Relaxed structures: In3GaAs4

One point defect at a time was put into In3GaAs4: In vacancy; As vacancy; Ga-on-As antisite. The perfect cell has 32 atoms. Its lattice was held, and the atoms relaxed.

In3GaAs4 (P-43m), relaxed in LDA (GPAW):
{"group": "P-43m", "cell": {"a": 5.92}, "sites": [["As", "4e", 0.2406, 0.2406, 0.2406], ["Ga", "1a", 0, 0, 0], ["In", "3c", 0, 0.5, 0.5]]}

A neutral In vacancy in In3GaAs4 (P-43m), 32-atom cell, spin-polarized, relaxed in LDA (GPAW):
{"group": "I-42m", "cell": {"a": 11.841, "c": 11.841}, "sites": [["As", "8i", 0.1138, 0.1138, 0.4053], ["As", "8i", 0.1296, 0.1296, 0.8756], ["As", "16j", 0.129, 0.3668, 0.1226], ["Ga", "8i", 0.247, 0.247, 0.496], ["In", "2a", 0, 0, 0], ["In", "4c", 0, 0.5, 0], ["In", "16j", 0.0047, 0.2429, 0.2602]]}

A neutral As vacancy in In3GaAs4 (P-43m), 32-atom cell, relaxed in LDA (GPAW):
{"group": "R3m", "cell": {"a": 16.746, "c": 10.255}, "sites": [["As", "9b", 0.001, 0.5005, 0.7609], ["As", "9b", 0.0861, 0.1722, 0.4159], ["As", "9b", 0.1652, 0.0826, 0.078], ["As", "18c", 0.0928, 0.4225, 0.4077], ["Ga", "3a", 0, 0, 0.045], ["Ga", "9b", 0.1673, 0.3346, 0.3375], ["In", "9b", 0.067, 0.134, 0.6683], ["In", "9b", 0.1669, 0.0835, 0.334], ["In", "18c", 0.0803, 0.4135, 0.6607]]}

A neutral Ga-on-As antisite in In3GaAs4 (P-43m), 32-atom cell, spin-polarized, relaxed in LDA (GPAW):
{"group": "R3m", "cell": {"a": 16.746, "c": 10.255}, "sites": [["As", "9b", 0.0007, 0.5003, 0.7593], ["As", "9b", 0.0868, 0.1736, 0.4122], ["As", "9b", 0.1607, 0.0804, 0.0832], ["As", "18c", 0.087, 0.4144, 0.4126], ["Ga", "3a", 0, 0, 0.0013], ["Ga", "3a", 0, 0, 0.7677], ["Ga", "9b", 0.167, 0.3339, 0.3327], ["In", "9b", 0.0814, 0.1628, 0.6639], ["In", "9b", 0.1674, 0.0837, 0.3352], ["In", "18c", 0.0844, 0.4171, 0.6661]]}
